Relaxed structures: LiO

A uniaxial stress strained LiO along [100]. Positive strain is tensile. The atoms and the rest of the lattice relaxed, so that the only stress is the imposed one.

LiO (P42/mnm), relaxed in BLYP (VASP):
{"group": "P4_2/mnm", "cell": {"a": 4.871, "c": 3.448}, "sites": [["Li", "4f", 0.2394, 0.2394, 0], ["O", "4g", 0.1128, 0.1128, 0.5]]}

LiO (P42/mnm), relaxed in AM05 (SIESTA):
{"group": "P4_2/mnm", "cell": {"a": 4.749, "c": 3.556}, "sites": [["Li", "4f", 0.2296, 0.2296, 0], ["O", "4g", 0.1129, 0.1129, 0.5]]}

LiO (P42/mnm), -1.6% uniaxial strain along [100], relaxed in HSE06 (our DFT code):
{"group": "Pnnm", "cell": {"a": 4.698, "b": 4.833, "c": 3.404}, "sites": [["Li", "4g", 0.2329, 0.2413, 0], ["O", "4g", 0.1114, 0.1084, 0.5]]}

LiO (P42/mnm), -1.6% uniaxial strain along [100], relaxed in PBEsol (our DFT code):
{"group": "Pnnm", "cell": {"a": 4.662, "b": 4.807, "c": 3.442}, "sites": [["Li", "4g", 0.2289, 0.2415, 0], ["O", "4g", 0.1133, 0.111, 0.5]]}

LiO (P42/mnm), -1.6% uniaxial strain along [100], relaxed in r2SCAN (our DFT code):
{"group": "Pnnm", "cell": {"a": 4.653, "b": 4.802, "c": 3.437}, "sites": [["Li", "4g", 0.2297, 0.2427, 0], ["O", "4g", 0.1142, 0.1117, 0.5]]}

LiO (P42/mnm), -1.6% uniaxial strain along [100], relaxed in BLYP (VASP):
{"group": "Pnnm", "cell": {"a": 4.794, "b": 4.93, "c": 3.452}, "sites": [["Li", "4g", 0.2354, 0.2425, 0], ["O", "4g", 0.1148, 0.1114, 0.5]]}

LiO (P42/mnm), -1.6% uniaxial strain along [100], relaxed in AM05 (SIESTA):
{"group": "Pnnm", "cell": {"a": 4.673, "b": 4.83, "c": 3.553}, "sites": [["Li", "4g", 0.2193, 0.2395, 0], ["O", "4g", 0.113, 0.1127, 0.5]]}

LiO (P42/mnm), -0.8% uniaxial strain along [100], relaxed in HSE06 (our DFT code):
{"group": "Pnnm", "cell": {"a": 4.736, "b": 4.804, "c": 3.401}, "sites": [["Li", "4g", 0.2353, 0.2395, 0], ["O", "4g", 0.1105, 0.109, 0.5]]}

LiO (P42/mnm), -0.8% uniaxial strain along [100], relaxed in PBEsol (our DFT code):
{"group": "Pnnm", "cell": {"a": 4.699, "b": 4.778, "c": 3.439}, "sites": [["Li", "4g", 0.2319, 0.2392, 0], ["O", "4g", 0.1125, 0.1115, 0.5]]}

LiO (P42/mnm), -0.8% uniaxial strain along [100], relaxed in r2SCAN (our DFT code):
{"group": "Pnnm", "cell": {"a": 4.69, "b": 4.767, "c": 3.437}, "sites": [["Li", "4g", 0.2331, 0.2397, 0], ["O", "4g", 0.1135, 0.1123, 0.5]]}

LiO (P42/mnm), -0.8% uniaxial strain along [100], relaxed in BLYP (VASP):
{"group": "Pnnm", "cell": {"a": 4.833, "b": 4.901, "c": 3.45}, "sites": [["Li", "4g", 0.2374, 0.241, 0], ["O", "4g", 0.1138, 0.1121, 0.5]]}

LiO (P42/mnm), -0.8% uniaxial strain along [100], relaxed in AM05 (SIESTA):
{"group": "Pnnm", "cell": {"a": 4.711, "b": 4.799, "c": 3.552}, "sites": [["Li", "4g", 0.2238, 0.2357, 0], ["O", "4g", 0.1127, 0.1128, 0.5]]}

LiO (P42/mnm), +0.8% uniaxial strain along [100], relaxed in HSE06 (our DFT code):
{"group": "Pnnm", "cell": {"a": 4.741, "b": 4.812, "c": 3.398}, "sites": [["Li", "4g", 0.2357, 0.2395, 0], ["O", "4g", 0.1105, 0.1087, 0.5]]}

LiO (P42/mnm), +0.8% uniaxial strain along [100], relaxed in PBEsol (our DFT code):
{"group": "Pnnm", "cell": {"a": 4.695, "b": 4.775, "c": 3.442}, "sites": [["Li", "4g", 0.2318, 0.2389, 0], ["O", "4g", 0.1127, 0.1115, 0.5]]}

LiO (P42/mnm), +0.8% uniaxial strain along [100], relaxed in r2SCAN (our DFT code):
{"group": "Pnnm", "cell": {"a": 4.683, "b": 4.766, "c": 3.439}, "sites": [["Li", "4g", 0.2325, 0.24, 0], ["O", "4g", 0.1137, 0.1124, 0.5]]}

LiO (P42/mnm), +0.8% uniaxial strain along [100], relaxed in BLYP (VASP):
{"group": "Pnnm", "cell": {"a": 4.84, "b": 4.911, "c": 3.446}, "sites": [["Li", "4g", 0.2376, 0.2413, 0], ["O", "4g", 0.1136, 0.1118, 0.5]]}

LiO (P42/mnm), +0.8% uniaxial strain along [100], relaxed in AM05 (SIESTA):
{"group": "Pnnm", "cell": {"a": 4.672, "b": 4.787, "c": 3.564}, "sites": [["Li", "4g", 0.2206, 0.2371, 0], ["O", "4g", 0.1132, 0.1136, 0.5]]}

LiO (P42/mnm), +1.6% uniaxial strain along [100], relaxed in HSE06 (our DFT code):
{"group": "Pnnm", "cell": {"a": 4.709, "b": 4.851, "c": 3.396}, "sites": [["Li", "4g", 0.2335, 0.2418, 0], ["O", "4g", 0.1112, 0.1079, 0.5]]}

LiO (P42/mnm), +1.6% uniaxial strain along [100], relaxed in PBEsol (our DFT code):
{"group": "Pnnm", "cell": {"a": 4.647, "b": 4.813, "c": 3.444}, "sites": [["Li", "4g", 0.2277, 0.2424, 0], ["O", "4g", 0.1135, 0.111, 0.5]]}

LiO (P42/mnm), +1.6% uniaxial strain along [100], relaxed in r2SCAN (our DFT code):
{"group": "Pnnm", "cell": {"a": 4.625, "b": 4.804, "c": 3.444}, "sites": [["Li", "4g", 0.2273, 0.2439, 0], ["O", "4g", 0.1146, 0.112, 0.5]]}

LiO (P42/mnm), +1.6% uniaxial strain along [100], relaxed in BLYP (VASP):
{"group": "Pnnm", "cell": {"a": 4.807, "b": 4.95, "c": 3.444}, "sites": [["Li", "4g", 0.236, 0.243, 0], ["O", "4g", 0.1145, 0.1109, 0.5]]}

LiO (P42/mnm), +1.6% uniaxial strain along [100], other dimensions held, relaxed in HSE06 (our DFT code):
{"group": "Pnnm", "cell": {"a": 4.774, "b": 4.851, "c": 3.399}, "sites": [["Li", "4g", 0.2364, 0.2406, 0], ["O", "4g", 0.1097, 0.108, 0.5]]}

LiO (P42/mnm), +1.6% uniaxial strain along [100], other dimensions held, relaxed in PBEsol (our DFT code):
{"group": "Pnnm", "cell": {"a": 4.737, "b": 4.813, "c": 3.441}, "sites": [["Li", "4g", 0.2338, 0.2392, 0], ["O", "4g", 0.1119, 0.1105, 0.5]]}

LiO (P42/mnm), +1.6% uniaxial strain along [100], other dimensions held, relaxed in r2SCAN (our DFT code):
{"group": "Pnnm", "cell": {"a": 4.728, "b": 4.804, "c": 3.437}, "sites": [["Li", "4g", 0.2346, 0.2402, 0], ["O", "4g", 0.1128, 0.1114, 0.5]]}

LiO (P42/mnm), +1.6% uniaxial strain along [100], other dimensions held, relaxed in BLYP (VASP):
{"group": "Pnnm", "cell": {"a": 4.872, "b": 4.95, "c": 3.448}, "sites": [["Li", "4g", 0.2387, 0.2418, 0], ["O", "4g", 0.1131, 0.1109, 0.5]]}

LiO (P42/mnm), +1.6% uniaxial strain along [100], other dimensions held, relaxed in AM05 (SIESTA):
{"group": "Pnnm", "cell": {"a": 4.749, "b": 4.825, "c": 3.556}, "sites": [["Li", "4g", 0.2264, 0.2348, 0], ["O", "4g", 0.1123, 0.1118, 0.5]]}
